Relaxed structures: Zr2PdAuGa2

The Au and Pd atoms of Zr2PdAuGa2 were arranged in different patterns on the sites that they share. All patterns used one cell of 24 atoms with 8 of these sites, and the atoms and the lattice relaxed.

Zr2PdAuGa2 (P-3m1), P-3m1 order with 25% unlike pairs, relaxed in PBEsol:
{"group": "P-3m1", "cell": {"a": 4.454, "c": 12.028}, "sites": [["Au", "2d", "1/3", "2/3", 0.116], ["Ga", "2d", "1/3", "2/3", 0.3901], ["Ga", "2d", "1/3", "2/3", 0.8592], ["Pd", "2d", "1/3", "2/3", 0.6311], ["Zr", "1a", 0, 0, 0], ["Zr", "1b", 0, 0, 0.5], ["Zr", "2c", 0, 0, 0.2605]]}

Zr2PdAuGa2 (P3m1), P3m1 order with 50% unlike pairs, relaxed in PBEsol:
{"group": "P3m1", "cell": {"a": 4.448, "c": 12.073}, "sites": [["Au", "1a", 0, 0, 0.1369], ["Au", "1a", 0, 0, 0.6128], ["Ga", "1a", 0, 0, 0.3765], ["Ga", "1a", 0, 0, 0.8734], ["Ga", "1c", "2/3", "1/3", 0.1084], ["Ga", "1c", "2/3", "1/3", 0.6433], ["Pd", "1c", "2/3", "1/3", 0.3716], ["Pd", "1c", "2/3", "1/3", 0.8768], ["Zr", "1b", "1/3", "2/3", 0.2517], ["Zr", "1b", "1/3", "2/3", 0.4993], ["Zr", "1b", "1/3", "2/3", 0.7539], ["Zr", "1b", "1/3", "2/3", 0.9954]]}

Zr2PdAuGa2 (P-3m1), P-3m1 order with 38% unlike pairs, relaxed in PBEsol:
{"group": "P-3m1", "cell": {"a": 4.406, "c": 24.919}, "sites": [["Au", "2d", "1/3", "2/3", 0.0562], ["Au", "2d", "1/3", "2/3", 0.3065], ["Ga", "2d", "1/3", "2/3", 0.1951], ["Ga", "2d", "1/3", "2/3", 0.4466], ["Ga", "2d", "1/3", "2/3", 0.673], ["Ga", "2d", "1/3", "2/3", 0.9309], ["Pd", "2d", "1/3", "2/3", 0.5635], ["Pd", "2d", "1/3", "2/3", 0.8226], ["Zr", "1a", 0, 0, 0], ["Zr", "1b", 0, 0, 0.5], ["Zr", "2c", 0, 0, 0.1306], ["Zr", "2c", 0, 0, 0.2543], ["Zr", "2c", 0, 0, 0.3828]]}
